Orthorhombic HgB2CSn from first principles

This crystal was built from CdB2CGe (Pmn21; itself made from MgB2C2 by substitution) by replacing Cd by Hg, then replacing Ge by Sn.

PBEsol: plane-wave DFT (VASP), gave the structure

Computing times, on virtual CPUs of a shared server
Method | k-points | One run
PBEsol (VASP) | 12×3×8 | not given
r2SCAN (GPAW) | 12×3×8 | 4.5 min on 8 CPUs
One run is the wall time to compute the 10-atom cell from scratch, at fixed geometry with those k-points, plus any analysis of its bands, orbitals and charges, which differs between methods.

A machine-learned potential finds that this structure, once disturbed, distorts and gains at least 165 meV per atom. The density of states is a broadened average over interpolated bands, and can be 20% or more from the value at the Fermi level itself. The formation energy's elemental references include diamond-cubic C.

Property | PBEsol
Formation energy (eV/atom) | 0.623
Volume per atom (Å³) | 15.57
Density of states at E_F (states/eV per atom) | 0.27

It has no band gap in PBEsol. The machine-learned potential MACE-MPA-0 has no result, as it relaxes the parent to another structure.

In PBEsol it is unstable against its elements.

The crystal is orthorhombic, Pmn21 (No. 31), with a = 2.872 Å, b = 11.298 Å, c = 4.800 Å. Its sites are B 2a (0, 0.0020, 0.450), 2a (0, 0.6033, 0.749); C 2a (0, 0.9916, 0.788); Sn 2a (0, 0.5735, 0.250); Hg 2a (0, 0.7953, 0.762).